Mn4Fe2GaSn (Pmmm)

This crystal was derived from Mn2FeGa (P4/mmm) by making a 1 + 1 superlattice of Ga and Al (100) planes ({110} on the underlying tetragonal axes), then replacing Al by Sn.

How was it computed?
Structure relaxed by PBEsol in our DFT code. Also run on that structure: r2SCAN (GPAW). Relaxed separately: the machine-learned potential PET-OMat-S.

Computing times, on virtual CPUs of a shared AMD EPYC server
Method | k-points | One run
PBEsol (our DFT code) | 12×10×5 | 2 min on 1 CPU
r2SCAN (GPAW) | 12×10×5 | not given
r2SCAN-L (VASP) | 12×10×5 | not given
PET-OMat-S | n/a | under 1 s on 1 CPU
PBEsol+DMFT (w2dynamics) | 10×10×6 | not given
One run is the wall time to compute the 8-atom cell from scratch, at fixed geometry with those k-points, plus any analysis of its bands, orbitals and charges, which differs between methods. DMFT's k-points and times are for primitive cells, which can have fewer atoms, and one run covers its bands and all the iterations of its loop.

The formation energy's elemental references include antiferromagnetic fcc Mn. Bulk Mn4Fe2GaSn was computed with parallel spins. At its relaxed geometry under PBEsol, the lower of two antiparallel starts ends about 20 meV per magnetic atom higher, and no other order was tried.

Where are the atoms?
data_Mn4Fe2GaSn
_symmetry_space_group_name_H-M 'Pmmm'
_symmetry_Int_Tables_number 47
_cell_length_a 3.586
_cell_length_b 3.78
_cell_length_c 7.337
_cell_angle_alpha 90
_cell_angle_beta 90
_cell_angle_gamma 90
loop_
_atom_site_label
_atom_site_fract_x
_atom_site_fract_y
_atom_site_fract_z
Mn1 0.5 0.5 0.2355
Mn2 0.5 0 0.5
Mn3 0.5 0 0
Fe1 0 0 0.2379
Sn1 0 0.5 0.5
Ga1 0 0.5 0

What does the calculation predict?
Property | Method and value
Formation energy (eV/atom) | PBEsol gives 0.054, PET-OMat-S gives 0.022
Spin moment per atom (μB) | PBEsol gives 1.47, r2SCAN gives 1.98
Volume per atom (Å³) | PBEsol gives 12.43, PET-OMat-S gives 13.00
Bulk modulus (GPa) | PBEsol gives 163, PET-OMat-S gives 81

It has no band gap in PBEsol, and the states at the Fermi level are mainly Mn d and Fe d. The hybrid HSE06 in our DFT code has no result, as it relaxes the parent to another structure. The hybrid HSE06 in the program VASP has no result, as it failed a test of convergence. Dynamical mean-field theory (PBEsol+DMFT in w2dynamics; U = 6.6 eV and J = 0.82 eV on Fe d; U = 6 eV and J = 0.76 eV on Mn d) describes the paramagnet at 600 K. Such results depend on U and J. The paramagnet is a bad metal, in which d electrons of Mn and Fe scatter too strongly to form quasiparticles, so it has no mass enhancement. It has unscreened d moments of up to 2.6 μB.

What is known of its stability?
At 0 K, PBEsol finds no imaginary vibration at the zone centre. In PBEsol it is unstable against its elements.